Relaxed structures: BaPdGa6

Biaxial strain was applied to BaPdGa6 in the (001) plane. Positive strain is tensile. Indices refer to the conventional cell of the ordered crystal (P4/mmm). The atoms and the rest of the lattice relaxed, so that the only stress is the imposed one.

BaPdGa6 (P4/mmm), relaxed in PBEsol (GPAW):
{"group": "P4/mmm", "cell": {"a": 4.429, "c": 8.106}, "sites": [["Ba", "1a", 0, 0, 0], ["Ga", "2h", 0.5, 0.5, 0.1565], ["Ga", "4i", 0, 0.5, 0.3341], ["Pd", "1b", 0, 0, 0.5]]}

BaPdGa6 (P4/mmm), -1% biaxial strain in the (001) plane, relaxed in r2SCAN (VASP):
{"group": "P4/mmm", "cell": {"a": 4.43, "c": 8.14}, "sites": [["Ba", "1a", 0, 0, 0], ["Ga", "2h", 0.5, 0.5, 0.1579], ["Ga", "4i", 0, 0.5, 0.3346], ["Pd", "1b", 0, 0, 0.5]]}

BaPdGa6 (P4/mmm), -1% biaxial strain in the (001) plane, relaxed in PBEsol (GPAW):
{"group": "P4/mmm", "cell": {"a": 4.385, "c": 8.174}, "sites": [["Ba", "1a", 0, 0, 0], ["Ga", "2h", 0.5, 0.5, 0.1551], ["Ga", "4i", 0, 0.5, 0.3338], ["Pd", "1b", 0, 0, 0.5]]}

BaPdGa6 (P4/mmm), +1% biaxial strain in the (001) plane, relaxed in r2SCAN (VASP):
{"group": "P4/mmm", "cell": {"a": 4.52, "c": 8.017}, "sites": [["Ba", "1a", 0, 0, 0], ["Ga", "2h", 0.5, 0.5, 0.1604], ["Ga", "4i", 0, 0.5, 0.3353], ["Pd", "1b", 0, 0, 0.5]]}

BaPdGa6 (P4/mmm), +1% biaxial strain in the (001) plane, relaxed in PBEsol (GPAW):
{"group": "P4/mmm", "cell": {"a": 4.473, "c": 8.044}, "sites": [["Ba", "1a", 0, 0, 0], ["Ga", "2h", 0.5, 0.5, 0.1577], ["Ga", "4i", 0, 0.5, 0.3344], ["Pd", "1b", 0, 0, 0.5]]}

BaPdGa6 (P4/mmm), +2% biaxial strain in the (001) plane, relaxed in r2SCAN (VASP):
{"group": "P4/mmm", "cell": {"a": 4.565, "c": 7.963}, "sites": [["Ba", "1a", 0, 0, 0], ["Ga", "2h", 0.5, 0.5, 0.1614], ["Ga", "4i", 0, 0.5, 0.3356], ["Pd", "1b", 0, 0, 0.5]]}

BaPdGa6 (P4/mmm), +2% biaxial strain in the (001) plane, relaxed in PBEsol (GPAW):
{"group": "P4/mmm", "cell": {"a": 4.518, "c": 7.984}, "sites": [["Ba", "1a", 0, 0, 0], ["Ga", "2h", 0.5, 0.5, 0.1589], ["Ga", "4i", 0, 0.5, 0.3345], ["Pd", "1b", 0, 0, 0.5]]}

BaPdGa6 (P4/mmm), +2% biaxial strain in the (001) plane, other dimensions held, relaxed in r2SCAN (VASP):
{"group": "P4/mmm", "cell": {"a": 4.565, "c": 8.076}, "sites": [["Ba", "1a", 0, 0, 0], ["Ga", "2h", 0.5, 0.5, 0.1613], ["Ga", "4i", 0, 0.5, 0.3362], ["Pd", "1b", 0, 0, 0.5]]}

BaPdGa6 (P4/mmm), +2% biaxial strain in the (001) plane, other dimensions held, relaxed in PBEsol (GPAW):
{"group": "P4/mmm", "cell": {"a": 4.518, "c": 8.107}, "sites": [["Ba", "1a", 0, 0, 0], ["Ga", "2h", 0.5, 0.5, 0.1585], ["Ga", "4i", 0, 0.5, 0.3352], ["Pd", "1b", 0, 0, 0.5]]}
